Computed properties of FeCoNi4 (Pmmm)

FeCoNi4 was modelled from MnCoNi4 (Pmmm) by replacing Mn by Fe.

Structure relaxed by PBEsol in the program VASP. Also run on that structure: SCAN+rVV10 (VASP). Relaxed separately: the machine-learned potential MACE-MPA-0 and r2SCAN (VASP).

Computing times, on virtual CPUs of a shared Intel Xeon server
Method | k-points | One run
PBEsol (VASP) | 14×10×5 | not given
r2SCAN (VASP) | 14×10×5 | not given
SCAN+rVV10 (VASP) | 14×10×5 | not given
MACE-MPA-0 | n/a | under 1 s on 1 CPU
PBEsol+DMFT (w2dynamics) | 16×12×6 | 12 min on 16 CPUs
One run is the wall time to compute the 6-atom cell from scratch, at fixed geometry with those k-points, plus any analysis of its bands, orbitals and charges, which differs between methods. DMFT's k-points and times are for primitive cells, which can have fewer atoms, and one run covers its bands and all the iterations of its loop.

SCAN+rVV10 is the meta-GGA SCAN with nonlocal correlation for dispersion forces. The density of states is a broadened average over interpolated bands, and can be 20% or more from the value at the Fermi level itself. Bulk FeCoNi4 was computed with parallel spins. At its relaxed geometry under PBEsol, one antiparallel start ends about 95 meV per magnetic atom higher, and no other order was tried.

data_FeCoNi4
_symmetry_space_group_name_H-M 'Pmmm'
_symmetry_Int_Tables_number 47
_cell_length_a 2.451
_cell_length_b 3.477
_cell_length_c 7.389
_cell_angle_alpha 90
_cell_angle_beta 90
_cell_angle_gamma 90
loop_
_atom_site_label
_atom_site_fract_x
_atom_site_fract_y
_atom_site_fract_z
Fe1 0 0 0
Co1 0.5 0.5 0.5
Ni1 0 0 0.3354
Ni2 0.5 0.5 0.168

Property | PBEsol | MACE-MPA-0 | r2SCAN | SCAN+rVV10
Formation energy (eV/atom) | −0.038 | −0.027 | −0.055 | n/a
Spin moment per atom (μB) | 1.10 | n/a | 1.23 | 1.22
Volume per atom (Å³) | 10.50 | 11.13 | 10.75 | n/a
Bulk modulus (GPa) | n/a | 202 | n/a | n/a
Density of states at E_F (states/eV per atom) | 0.92 | n/a | 0.76 | 0.70

It has no band gap in PBEsol, and the states at the Fermi level are mainly Ni d and Co d. Dynamical mean-field theory (PBEsol+DMFT in w2dynamics; U = 7.3 eV and J = 0.88 eV on Co d; U = 6.6 eV and J = 0.82 eV on Fe d; U = 8.5 eV and J = 0.93 eV on Ni d) describes the paramagnet at 600 K. Such results depend on U and J. The paramagnet is a bad metal, in which d electrons of Fe scatter too strongly to form quasiparticles, so it has no mass enhancement. It has unscreened d moments of up to 2.3 μB.

At 0 K, MACE-MPA-0 finds no imaginary vibration in a supercell of 48 atoms.